Relaxed structures: SrCaMn8As4

In SrCaMn8As4, every Sr atom was replaced by Cd or Ba. Each began in the structure of SrCaMn8As4, and the atoms and the lattice relaxed within its symmetry.

SrCaMn8As4 (P2/m), spin-polarized, relaxed in r2SCAN (doubtful: the cells may be in different spin or electronic states, so their differences needn't come from the stated change):
{"group": "P2/m", "cell": {"a": 7.517, "b": 4.143, "c": 8.309, "beta": 105.29}, "sites": [["As", "2m", 0.276, 0, 0.7742], ["As", "2n", 0.2513, 0.5, 0.2579], ["Ca", "1e", 0.5, 0.5, 0], ["Mn", "2m", 0.1654, 0, 0.4615], ["Mn", "2m", 0.448, 0, 0.3339], ["Mn", "2n", 0.0664, 0.5, 0.6632], ["Mn", "2n", 0.3736, 0.5, 0.5734], ["Sr", "1a", 0, 0, 0]]}

SrCaMn8As4 (P2/m), spin-polarized, relaxed in PBEsol (doubtful):
{"group": "P2/m", "cell": {"a": 6.887, "b": 3.974, "c": 8.168, "beta": 106.28}, "sites": [["As", "2m", 0.2549, 0, 0.7539], ["As", "2n", 0.2527, 0.5, 0.2493], ["Ca", "1e", 0.5, 0.5, 0], ["Mn", "2m", 0.1444, 0, 0.4341], ["Mn", "2m", 0.4504, 0, 0.3524], ["Mn", "2n", 0.0503, 0.5, 0.6485], ["Mn", "2n", 0.3553, 0.5, 0.5667], ["Sr", "1a", 0, 0, 0]]}

CaCdMn8As4 (P2/m), spin-polarized, unstable to distortion according to a learned potential, relaxed in PBEsol (doubtful):
{"group": "P2/m", "cell": {"a": 6.932, "b": 4.005, "c": 7.865, "beta": 107.39}, "sites": [["As", "2m", 0.2571, 0, 0.757], ["As", "2n", 0.2489, 0.5, 0.242], ["Ca", "1e", 0.5, 0.5, 0], ["Cd", "1a", 0, 0, 0], ["Mn", "2m", 0.1351, 0, 0.4226], ["Mn", "2m", 0.4523, 0, 0.3539], ["Mn", "2n", 0.055, 0.5, 0.6584], ["Mn", "2n", 0.3492, 0.5, 0.5637]]}

BaCaMn8As4 (P2/m), spin-polarized, relaxed in PBEsol (doubtful):
{"group": "P2/m", "cell": {"a": 6.924, "b": 4.013, "c": 8.357, "beta": 106.38}, "sites": [["As", "2m", 0.2585, 0, 0.7461], ["As", "2n", 0.2643, 0.5, 0.2607], ["Ba", "1a", 0, 0, 0], ["Ca", "1e", 0.5, 0.5, 0], ["Mn", "2m", 0.1377, 0, 0.429], ["Mn", "2m", 0.4569, 0, 0.3655], ["Mn", "2n", 0.0495, 0.5, 0.647], ["Mn", "2n", 0.3485, 0.5, 0.566]]}
